Relaxed structures: PtSeS

The amount of Sb in PtSeS was varied, by putting it in place of one S atom (site 2 of 3) in cells of 36 and 18 atoms. In each cell the atoms and the lattice relaxed.

PtSeS (P3m1), relaxed in LDA (SIESTA) (doubtful: it relaxed to a cell whose proportions differ from the given one's by over 8%):
{"group": "P3m1", "cell": {"a": 3.641, "c": 14.23}, "sites": [["Pt", "1a", 0, 0, 0.3539], ["Pt", "1a", 0, 0, 0.6593], ["Pt", "1a", 0, 0, 0.9911], ["S", "1b", "1/3", "2/3", 0.4365], ["S", "1b", "1/3", "2/3", 0.7412], ["S", "1c", "2/3", "1/3", 0.5769], ["Se", "1b", "1/3", "2/3", 0.0869], ["Se", "1c", "2/3", "1/3", 0.2586], ["Se", "1c", "2/3", "1/3", 0.8956]]}

Sb substituting for S (site 2 of 3) in PtSeS (P3m1), 8.33% Sb, relaxed in r2SCAN+D3(BJ) (VASP):
{"group": "P3m1", "cell": {"a": 7.331, "c": 15.131}, "sites": [["Pt", "1b", "1/3", "2/3", 0.3487], ["Pt", "1b", "1/3", "2/3", 0.6611], ["Pt", "1b", "1/3", "2/3", 0.9928], ["Pt", "3d", 0.3332, 0.1666, 0.9939], ["Pt", "3d", 0.3338, 0.1669, 0.6616], ["Pt", "3d", 0.3436, 0.1718, 0.3469], ["S", "1a", 0, 0, 0.7393], ["S", "1c", "2/3", "1/3", 0.5842], ["S", "3d", 0.1648, 0.3296, 0.5839], ["S", "3d", 0.5005, 0.0009, 0.7382], ["S", "3d", 0.5022, 0.0045, 0.4244], ["Sb", "1a", 0, 0, 0.4443], ["Se", "1a", 0, 0, 0.0818], ["Se", "1c", "2/3", "1/3", 0.241], ["Se", "1c", "2/3", "1/3", 0.9063], ["Se", "3d", 0.0007, 0.5004, 0.0815], ["Se", "3d", 0.1651, 0.3302, 0.264], ["Se", "3d", 0.1662, 0.3324, 0.9058]]}

Sb substituting for S (site 2 of 3) in PtSeS (P3m1), 8.33% Sb, relaxed in rev-vdW-DF2 (VASP):
{"group": "P3m1", "cell": {"a": 7.405, "c": 14.766}, "sites": [["Pt", "1b", "1/3", "2/3", 0.3463], ["Pt", "1b", "1/3", "2/3", 0.6643], ["Pt", "1b", "1/3", "2/3", 0.9928], ["Pt", "3d", 0.333, 0.1665, 0.9936], ["Pt", "3d", 0.334, 0.167, 0.6645], ["Pt", "3d", 0.3438, 0.1719, 0.3438], ["S", "1a", 0, 0, 0.7443], ["S", "1c", "2/3", "1/3", 0.5847], ["S", "3d", 0.1652, 0.3304, 0.5851], ["S", "3d", 0.5006, 0.0013, 0.7431], ["S", "3d", 0.5024, 0.0049, 0.424], ["Sb", "1a", 0, 0, 0.4444], ["Se", "1a", 0, 0, 0.0843], ["Se", "1c", "2/3", "1/3", 0.2353], ["Se", "1c", "2/3", "1/3", 0.9034], ["Se", "3d", 0.1653, 0.3306, 0.2588], ["Se", "3d", 0.1664, 0.3328, 0.9031], ["Se", "3d", 0.5001, 0.0001, 0.084]]}

Sb substituting for S (site 2 of 3) in PtSeS (P3m1), 8.33% Sb, relaxed in LDA (SIESTA):
{"group": "P3m1", "cell": {"a": 7.318, "c": 14.315}, "sites": [["Pt", "1b", "1/3", "2/3", 0.3517], ["Pt", "1b", "1/3", "2/3", 0.664], ["Pt", "1b", "1/3", "2/3", 0.9896], ["Pt", "3d", 0.3327, 0.1664, 0.9907], ["Pt", "3d", 0.3343, 0.1672, 0.6641], ["Pt", "3d", 0.3462, 0.1731, 0.3478], ["S", "1a", 0, 0, 0.7459], ["S", "1c", "2/3", "1/3", 0.5814], ["S", "3d", 0.1656, 0.3312, 0.5827], ["S", "3d", 0.5007, 0.0015, 0.7446], ["S", "3d", 0.5024, 0.0048, 0.4306], ["Sb", "1a", 0, 0, 0.4492], ["Se", "1a", 0, 0, 0.0856], ["Se", "1c", "2/3", "1/3", 0.2362], ["Se", "1c", "2/3", "1/3", 0.8966], ["Se", "3d", 0.0008, 0.5004, 0.0849], ["Se", "3d", 0.1659, 0.3317, 0.2585], ["Se", "3d", 0.1663, 0.3326, 0.8961]]}

Sb substituting for S (site 2 of 3) in PtSeS (P3m1), 16.7% Sb, relaxed in r2SCAN+D3(BJ) (VASP):
18
Lattice="-1.8378 3.1831 0 -1.8378 -3.1831 0 0 0 30.3248" pbc="T T T"
Se -1.838 -1.061 1.244
Se -1.838 1.061 3.674
Pt 0 0 5.058
Sb -1.838 -1.061 6.592
S -1.838 1.061 8.863
Pt 0 0 10.046
S -1.838 -1.061 11.208
Se -1.838 1.061 13.747
Pt 0 0 15.069
Se -1.838 -1.061 16.396
Se -1.838 1.061 19.178
Pt 0 0 20.483
S -1.838 -1.061 21.661
S -1.838 1.061 24.076
Pt 0 0 25.234
S -1.838 -1.061 26.391
Se -1.838 1.061 28.922
Pt 0 0 30.244

Sb substituting for S (site 2 of 3) in PtSeS (P3m1), 16.7% Sb, relaxed in rev-vdW-DF2 (VASP):
18
Lattice="-1.8567 3.2159 0 -1.8567 -3.2159 0 0 0 29.5108" pbc="T T T"
Se -1.857 -1.072 1.165
Se -1.857 1.072 3.507
Pt 0 0 4.901
Sb -1.857 -1.072 6.447
S -1.857 1.072 8.713
Pt 0 0 9.898
S -1.857 -1.072 11.061
Se -1.857 1.072 13.412
Pt 0 0 14.742
Se -1.857 -1.072 16.071
Se -1.857 1.072 18.598
Pt 0 0 19.906
S -1.857 -1.072 21.086
S -1.857 1.072 23.339
Pt 0 0 24.498
S -1.857 -1.072 25.656
Se -1.857 1.072 28.014
Pt 0 0 29.339

Sb substituting for S (site 2 of 3) in PtSeS (P3m1), 16.7% Sb, relaxed in LDA (SIESTA):
18
Lattice="-1.8346 3.1776 0 -1.8346 -3.1776 0 0 0 28.613" pbc="T T T"
Se -1.835 -1.059 1.093
Se -1.835 1.059 3.358
Pt 0 0 4.766
Sb -1.835 -1.059 6.319
S -1.835 1.059 8.476
Pt 0 0 9.656
S -1.835 -1.059 10.811
Se -1.835 1.059 12.963
Pt 0 0 14.308
Se -1.835 -1.059 15.654
Se -1.835 1.059 18.05
Pt 0 0 19.386
S -1.835 -1.059 20.549
S -1.835 1.059 22.537
Pt 0 0 23.694
S -1.835 -1.059 24.845
Se -1.835 1.059 27.01
Pt 0 0 28.351
